Tetragonal Sn3PbF12 from first principles

Sn3PbF12 was derived from SnF3 (Fm-3m) by replacing 25% of the Sn by Pb in an ordered pattern.

How was it computed?
Structure relaxed by HSE06 in the program VASP. Also run on that structure: Hartree-Fock (VASP). Relaxed separately: r2SCAN (VASP) and the machine-learned potential PET-MAD-S 1.6.

Computing times, on virtual CPUs of a shared Intel Xeon server
Method | k-points | One run
HSE06 (VASP) | 3×3×2 | 9.4 min on 16 CPUs
r2SCAN (VASP) | 4×4×3 | 3.9 min on 8 CPUs
Hartree-Fock (VASP) | 2×2×2 | 4.7 min on 12 CPUs
PET-MAD-S 1.6 | n/a | under 1 s on 1 CPU
One run is the wall time to compute the 16-atom cell from scratch, at fixed geometry with those k-points, plus any analysis of its bands, orbitals and charges, which differs between methods. Semilocal runs correct the energies, forces and stresses of HSE06 (VASP) for a coarse k-mesh, and a single run's time leaves them out.

A machine-learned potential finds that this structure, once disturbed, distorts and gains at least 27 meV per atom. Spin-orbit coupling is left out of the properties listed below, though the crystal holds Pb. Hartree-Fock is exact exchange with no correlation, and so no screening. Hartree-Fock typically makes a semiconductor's gap 5.9 eV too wide. The HSE06 k-mesh is coarse, which can put its gap about 0.05 eV off. A review of the runs doubts the band gap, harmonic-mean electron mass and harmonic-mean hole mass, as the cell's symmetry or starting geometry may have kept it from a lower structure.

Where are the atoms?
{"space_group": "P4/mmm (No. 123)", "abc_angstrom": [6.337, 6.337, 8.7], "angles": [90, 90, 90], "sites": [["F", "4k", 0.2829, 0.2829, 0.5], ["F", "4j", 0.2833, 0.2833, 0], ["F", "2g", 0, 0, 0.2565], ["F", "2h", 0.5, 0.5, 0.248], ["Pb", "1a", 0, 0, 0], ["Sn", "1d", 0.5, 0.5, 0.5], ["Sn", "1b", 0, 0, 0.5], ["Sn", "1c", 0.5, 0.5, 0]]}

Sn has 6 F at 1.94 to 2.54 Å; Pb has 6 F at 2.23 to 2.54 Å.

What is known of its stability?
At 0 K, PET-MAD-S 1.6 finds it unstable, with imaginary vibration at the zone centre (down to 141i cm⁻¹).

What does the calculation predict?
Property | Method and value
Band gap (eV) | HSE06 gives 1.86, r2SCAN gives 0.82, Hartree-Fock gives 8.40
Volume per atom (Å³) | HSE06 gives 21.83, r2SCAN gives 21.48, PET-MAD-S 1.6 gives 21.78
Harmonic-mean electron mass (m_e) | r2SCAN gives 0.555
Harmonic-mean hole mass (m_e) | r2SCAN gives 0.55

In HSE06 the gap is indirect. LMBJ in the program VASP has no result, as it failed a test of convergence.